Relaxed structures: SrHfO3

Films of SrHfO3 with (100) faces were cut to different thicknesses. Each has the bulk's composition, and bare surfaces. The in-plane lattice was held at the bulk's, and all atoms relaxed.

The (100) surface of SrHfO3 (I4/mcm), 11.4 Å film, relaxed in PBEsol (Quantum ESPRESSO):
40
Lattice="5.7147 0 0 0 8.2703 0 0 0 23.7749" pbc="T T F"
O 4.657 0 6.646
O 1.058 4.135 6.646
Sr 0 2.068 7.499
Sr 0 6.203 7.499
Hf 3.058 0 7.73
O 2.857 2.068 7.69
Hf 2.657 4.135 7.73
O 2.857 6.203 7.69
O 1.091 0 8.639
O 4.624 4.135 8.639
O 3.935 0 9.469
O 1.779 4.135 9.469
Hf 0.075 0 10.428
Hf 5.64 4.135 10.428
O 0 2.068 10.471
Sr 2.857 2.068 10.521
O 0 6.203 10.471
Sr 2.857 6.203 10.521
O 1.773 0 11.572
O 3.942 4.135 11.572
O 4.63 0 12.203
O 1.084 4.135 12.203
Hf 2.932 0 13.347
Sr 0 2.068 13.254
O 2.857 2.068 13.304
Hf 2.782 4.135 13.347
Sr 0 6.203 13.254
O 2.857 6.203 13.304
O 1.078 0 14.306
O 4.637 4.135 14.306
O 3.948 0 15.136
O 1.767 4.135 15.136
Hf 0.201 0 16.044
Hf 5.514 4.135 16.044
O 0 2.068 16.085
O 0 6.203 16.085
Sr 2.857 2.068 16.276
Sr 2.857 6.203 16.276
O 1.8 0 17.129
O 3.915 4.135 17.129
